Relaxed structures: Pd2Cu2Sn

In Pd2Cu2Sn, a fraction x of the Sn atoms was replaced by In. Every composition used one cell of 15 atoms with 3 of these sites, and the atoms and the lattice relaxed.

Pd6Cu6InSn2 (C2/m), relaxed in PBEsol (VASP):
{"group": "C2/m", "cell": {"a": 8.328, "b": 11.872, "c": 5.933, "beta": 132.36}, "sites": [["Cu", "4i", 0.1856, 0, 0.5893], ["Cu", "8j", 0.1882, 0.3344, 0.5907], ["In", "2a", 0, 0, 0], ["Pd", "4i", 0.0871, 0.5, 0.7958], ["Pd", "8j", 0.0902, 0.1673, 0.7955], ["Sn", "4g", 0, 0.3324, 0]]}

Pd6Cu6In2Sn (C2/m), relaxed in PBEsol (VASP):
{"group": "C2/m", "cell": {"a": 8.44, "b": 11.894, "c": 6.016, "beta": 134.32}, "sites": [["Cu", "4i", 0.1896, 0, 0.5963], ["Cu", "8j", 0.187, 0.3325, 0.5945], ["In", "4g", 0, 0.3339, 0], ["Pd", "4i", 0.0885, 0.5, 0.7939], ["Pd", "8j", 0.0853, 0.166, 0.7931], ["Sn", "2a", 0, 0, 0]]}

Pd2Cu2In (C2/m), relaxed in r2SCAN (VASP):
{"group": "C2/m", "cell": {"a": 8.537, "b": 4.0, "c": 6.018, "beta": 134.42}, "sites": [["Cu", "4i", 0.0906, 0.5, 0.4022], ["In", "2a", 0, 0, 0], ["Pd", "4i", 0.207, 0, 0.7914]]}

Pd2Cu2In (C2/m), relaxed in PBEsol (VASP):
{"group": "C2/m", "cell": {"a": 8.486, "b": 3.968, "c": 5.977, "beta": 134.46}, "sites": [["Cu", "4i", 0.0907, 0.5, 0.402], ["In", "2a", 0, 0, 0], ["Pd", "4i", 0.2062, 0, 0.7915]]}
